Relaxed structures: Mn2CoCuSb2

In Mn2CoCuSb2, every Co atom was replaced by Fe or Ni. Each began in the structure of Mn2CoCuSb2, and the atoms and the lattice relaxed within its symmetry.

Mn2NiCuSb2 (R3m), spin-polarized, relaxed in PBE (Quantum ESPRESSO):
{"group": "R3m", "cell": {"a": 4.248, "c": 20.831}, "sites": [["Cu", "3a", 0, 0, 0.0004], ["Mn", "3a", 0, 0, 0.3779], ["Mn", "3a", 0, 0, 0.8724], ["Ni", "3a", 0, 0, 0.4994], ["Sb", "3a", 0, 0, 0.1273], ["Sb", "3a", 0, 0, 0.6226]]}
